Crystal record: Al2B2N3P (Amm2)

Al2B2N3P was built from Ga2B2N3P (Amm2; itself made from BN by substitution) by replacing Ga by Al.

How was it computed?
VASP relaxed the cell in PBEsol, with PBE PAW potentials (B, N, Al, P), a 520 eV cutoff, Gaussian smearing of 0.1 eV. That geometry also served for the hybrid HSE06@PBE (GPAW). A copy was also relaxed with the machine-learned potential PET-OMAD-S.

Computing times, on virtual CPUs of a shared server
Method | k-points | One run
PBEsol (VASP) | 12×8×8 | not given
HSE06@PBE (GPAW) | 7×4×4 | 4 min on 2 CPUs
PET-OMAD-S | n/a | under 1 s on 1 CPU
One run is the wall time to compute the 8-atom cell from scratch, at fixed geometry with those k-points, plus any analysis of its bands, orbitals and charges, which differs between methods.

A machine-learned potential finds that this structure, once disturbed, distorts and gains at least 140 meV per atom. The HSE06@PBE k-mesh misses a band edge, which was reached by a step of 0.12 eV along the PBEsol bands. The formation energy's elemental references include orthorhombic P.

Where are the atoms?
Orthorhombic, Amm2 (No. 38), with a = 3.003 Å, b = 5.953 Å, c = 8.841 Å
B 2a (0, 0, 0.004), 2a (0, 0, 0.477)
N 2b (1/2, 0, 0.107), 4d (0, 0.252, 0.391)
P 2b (1/2, 0, 0.600)
Al 4e (1/2, 0.231, 0.265)

Al has 3 N at 1.88 to 1.96 and 1 P at 2.16 Å.

What does the calculation predict?
Property | Method and value
Band gap (eV) | PBEsol gives 0.04, HSE06@PBE gives 1.13
Formation energy (eV/atom) | PBEsol gives −0.525, PET-OMAD-S gives −0.521
Volume per atom (Å³) | PBEsol gives 9.88, PET-OMAD-S gives 9.90

What is known of its stability?
At 0 K, PET-OMAD-S finds it unstable against strain.